Monoclinic Ta2TiO6 from first principles

This crystal was modelled from Ta2TiO6 (C2/m) by rearranging the Ti and Ta atoms into a pattern of space group Cm.

Method
The geometry is from r2SCAN (VASP, 520 eV cutoff) under symmetry constraints. Single-point runs followed with the hybrid HSE06 (VASP). Values from PBEsol (VASP) follow a separate relaxation.

Computing times, on virtual CPUs of a shared Intel Xeon server
Method | k-points | One run
r2SCAN (VASP) | 6×6×5 | not given
r2SCAN (GPAW) | 6×6×5 | 27 min on 8 CPUs
PBEsol (VASP) | 6×6×5 | not given
r2SCAN-L (VASP) | 6×6×5 | not given
HSE06 (VASP) | 3×3×3 | not given
PBEsol+DMFT (w2dynamics) | 6×6×6 | not given
One run is the wall time to compute the 18-atom cell from scratch, at fixed geometry with those k-points, plus any analysis of its bands, orbitals and charges, which differs between methods. DMFT's k-points and times are for primitive cells, which can have fewer atoms, and one run covers its bands and all the iterations of its loop.

The density of states is a broadened average over interpolated bands, and can be 20% or more from the value at the Fermi level itself.

Structure
data_Ta2TiO6
_symmetry_space_group_name_H-M 'Cm'
_symmetry_Int_Tables_number 8
_cell_length_a 9.047
_cell_length_b 6.785
_cell_length_c 7.414
_cell_angle_alpha 90
_cell_angle_beta 115.12
_cell_angle_gamma 90
loop_
_atom_site_label
_atom_site_fract_x
_atom_site_fract_y
_atom_site_fract_z
O1 0.4946 0.2104 0.9963
O2 0.9005 0 0.6964
O3 0.1086 0 0.3243
O4 0.7554 0 0.9634
O5 0.2299 0 0.0071
O6 0.5736 0 0.3702
O7 0.4376 0 0.6305
O8 0.3435 0.2876 0.34
O9 0.17 0.2011 0.666
Ti1 0.0139 0 0.0194
Ta1 0.989 0 0.4905
Ta2 0.6767 0 0.6758
Ta3 0.3187 0 0.305
Ti2 0.6682 0 0.1703
Ta4 0.3547 0 0.8426

Properties
Band gap (eV): r2SCAN gives 0.21, HSE06 gives 0.91, PBEsol gives 0.00
Formation energy (eV/atom): r2SCAN gives −3.066, PBEsol gives −2.881
Volume per atom (Å³): r2SCAN gives 11.45, PBEsol gives 11.31
Density of states within 0.4 eV of E_F (states/eV per atom): PBEsol gives 0.32

Dynamical mean-field theory (PBEsol+DMFT in w2dynamics; U = 4.6 eV and J = 0.57 eV on Ti d; a static U of 8 eV on O p) describes the paramagnet at 600 K. Such results depend on U and J, and some true Mott insulators stay metals. The paramagnet is a semimetal, or has a gap too narrow to survive at this temperature. It has no large unscreened d moment.

Experiment
A sample of this composition has been made, with a cell that fits P42/mnm (Peters et al., 1995).

Stability
At 0 K, the machine-learned potential MACE-MPA-0 finds no imaginary vibration in a supercell of 72 atoms.